Computed properties of Pb3HfZr2O9 (Cmmm)

The starting structure is that of PbZrO3 (Pm-3m), with 1/3 of the Zr replaced by Hf in one ordered arrangement.

GPAW relaxed the cell in PBEsol, with GPAW's PBE PAW data sets, plane waves to 800 eV, Gaussian smearing of 0.02 eV. That geometry also served for the hybrid HSE06@PBE (GPAW) and mBJ (VASP). A copy was also relaxed with the machine-learned potential SevenNet-l3i5.

Computing times, on virtual CPUs of a shared server
Method | k-points | One run
PBEsol (GPAW) | 4×4×6 | 8 min on 8 CPUs
mBJ (VASP) | 4×4×6 | not given
HSE06@PBE (GPAW) | 3×3×3 | 8.1 min on 8 CPUs
SevenNet-l3i5 | n/a | 1 s on 1 CPU
One run is the wall time to compute the 15-atom cell from scratch, at fixed geometry with those k-points, plus any analysis of its bands, orbitals and charges, which differs between methods.

A machine-learned potential finds that this structure, once disturbed, distorts and gains at least 40 meV per atom. The HSE06@PBE k-mesh misses a band edge, which was reached by a step of 0.55 eV along the PBEsol bands. Spin-orbit coupling is left out of the properties listed below, though the crystal holds Pb.

{"space_group": "Cmmm (No. 65)", "abc_angstrom": [5.849, 17.599, 4.114], "angles": [90, 90, 90], "sites": [["O", "2d", 0, 0, 0.5], ["O", "8p", 0.2444, 0.084, 0], ["O", "4j", 0, 0.3445, 0.5], ["O", "4e", 0.25, 0.25, 0], ["Zr", "4i", 0, 0.3313, 0], ["Hf", "2a", 0, 0, 0], ["Pb", "2c", 0, 0.5, 0.5], ["Pb", "4j", 0, 0.1552, 0.5]]}

Hf has 6 O at 2.06 Å; Zr has 6 O at 2.05 to 2.11 Å.

Property | PBEsol | HSE06@PBE | SevenNet-l3i5 | mBJ
Band gap (eV) | 2.33 | 3.55 | n/a | 3.56
Formation energy (eV/atom) | −2.506 | n/a | −2.438 | n/a
Volume per atom (Å³) | 14.12 | n/a | 14.76 | n/a

In PBEsol the gap is direct; the valence edge is mainly O p and Pb s; the conduction edge is mainly Pb p.

At 0 K, SevenNet-l3i5 finds it unstable, with imaginary vibration at the zone centre (down to 124i cm⁻¹).